Relaxed structures: AlNbO4

In AlNbO4, a fraction x of the Al atoms was replaced by Lu. Every composition used one cell of 12 atoms with 2 of these sites, and the atoms and the lattice relaxed.

AlNbO4 (C2/m), relaxed in MS0 (VASP):
{"group": "C2/m", "cell": {"a": 12.14, "b": 3.752, "c": 6.501, "beta": 107.85}, "sites": [["Al", "4i", 0.2017, 0, 0.3237], ["Nb", "4i", 0.1044, 0, 0.7393], ["O", "4i", 0.0564, 0, 0.3605], ["O", "4i", 0.1403, 0, 0.0269], ["O", "4i", 0.1431, 0.5, 0.7048], ["O", "4i", 0.2371, 0.5, 0.3588]]}

LuAlNb2O8 (Cm), relaxed in PBEsol (our DFT code):
{"group": "Cm", "cell": {"a": 12.726, "b": 3.863, "c": 6.75, "beta": 106.58}, "sites": [["Al", "2a", 0.3016, 0.5, 0.6986], ["Lu", "2a", 0.1987, 0, 0.3093], ["Nb", "2a", 0.0981, 0, 0.7143], ["Nb", "2a", 0.3946, 0.5, 0.2658], ["O", "2a", 0.0467, 0, 0.3694], ["O", "2a", 0.1279, 0, 0.9895], ["O", "2a", 0.14, 0.5, 0.6887], ["O", "2a", 0.2599, 0.5, 0.3808], ["O", "2a", 0.2619, 0, 0.6649], ["O", "2a", 0.3547, 0.5, 0.9851], ["O", "2a", 0.3726, 0, 0.2861], ["O", "2a", 0.4432, 0.5, 0.6475]]}

LuAlNb2O8 (Cm), relaxed in MS0 (VASP):
{"group": "Cm", "cell": {"a": 12.712, "b": 3.847, "c": 6.845, "beta": 106.92}, "sites": [["Al", "2a", 0.3026, 0.5, 0.6984], ["Lu", "2a", 0.1962, 0, 0.3119], ["Nb", "2a", 0.0977, 0, 0.7202], ["Nb", "2a", 0.3924, 0.5, 0.2554], ["O", "2a", 0.0435, 0, 0.3687], ["O", "2a", 0.1326, 0, 0.9916], ["O", "2a", 0.1406, 0.5, 0.6895], ["O", "2a", 0.261, 0.5, 0.3802], ["O", "2a", 0.2628, 0, 0.6634], ["O", "2a", 0.3554, 0.5, 0.9808], ["O", "2a", 0.3702, 0, 0.2808], ["O", "2a", 0.4449, 0.5, 0.6592]]}

LuNbO4 (C2/m), relaxed in MS0 (VASP):
{"group": "C2/m", "cell": {"a": 13.3, "b": 3.939, "c": 7.09, "beta": 107.06}, "sites": [["Lu", "4i", 0.1949, 0, 0.2933], ["Nb", "4i", 0.0993, 0, 0.7146], ["O", "4i", 0.048, 0, 0.3657], ["O", "4i", 0.1263, 0.5, 0.6961], ["O", "4i", 0.1333, 0, 0.9799], ["O", "4i", 0.2427, 0, 0.6411]]}
